Crystal record: Sr2RuRhGe2 (P-4m2)

The starting structure is a calculated one from the Open Quantum Materials Database.

PBEsol: plane-wave DFT (our DFT code), gave the structure
PET-OMat-S: machine-learned potential, relaxed for itself

Computing times, on virtual CPUs of a shared AMD EPYC server
Method | k-points | One run
PBEsol (our DFT code) | 9×9×5 | 27 s on 1 CPU
r2SCAN-L (VASP) | 9×9×5 | not given
revTPSS (VASP) | 9×9×5 | not given
HSE06 (our DFT code) | 7×7×4 | 60 s on 4 CPUs
PET-OMat-S | n/a | under 1 s on 1 CPU
PBEsol+DMFT (w2dynamics) | 8×8×6 | not given
One run is the wall time to compute the 6-atom cell from scratch, at fixed geometry with those k-points, plus any analysis of its bands, orbitals and charges, which differs between methods. DMFT's k-points and times are for primitive cells, which can have fewer atoms, and one run covers its bands and all the iterations of its loop.

The plasma energy is the unscreened one, from the bands' slopes on the Fermi surface, which was sampled on a fine grid of its own, and not on the k-mesh. It is not the plasmon's energy, which is shifted by transitions between bands. Among metals that have been measured, Drude fits to optical data mostly come within 10% of such values for simple and noble metals. They are up to about 40% lower for transition metals and their compounds, and lower still for strongly correlated ones. The mean over directions is a root mean square. The resistivity is only the part that phonons cause in a perfect, ordered crystal, by the Boltzmann equation with harmonic phonons and no thermal expansion. In tests, half of 74 compounds measured 1.1 to 2 times r2SCAN's value, or 1.2 to 2.1 times PBEsol's, in part from their defects. A quarter measured more, carbides often several times as much, and a few about a third less than was computed. The mean over directions is the inverse of the mean conductivity, and is near a polycrystal's value.

Method | Formation energy (eV/atom) | Volume per atom (Å³) | Resistivity from phonons at 300 K (mean over directions), in μΩ cm | Drude plasma energy (mean over directions), in eV
PBEsol | −0.610 | 22.55 | 42.6 | 3.01
PET-OMat-S | −0.585 | 25.45 | n/a | n/a

It has no band gap in PBEsol. It has none in HSE06 either. Dynamical mean-field theory (PBEsol+DMFT in w2dynamics; U = 4.5 eV and J = 0.67 eV on Rh d; U = 4.7 eV and J = 0.62 eV on Ru d) describes the paramagnet at 600 K. Such results depend on U and J. The paramagnet is a Fermi liquid. It has a mass enhancement of 1.0 and no large unscreened d moment.

At 0 K, PBEsol finds no imaginary vibration in a supercell of 108 atoms, though PET-OMat-S finds almost no stiffness against one strain.

Tetragonal, P-4m2 (No. 115), with a = 4.264 Å, c = 7.442 Å
Ge 2g (1/2, 0, 0.169)
Sr 2g (0, 1/2, 0.317)
Ru 1a (0, 0, 0)
Rh 1b (1/2, 1/2, 0)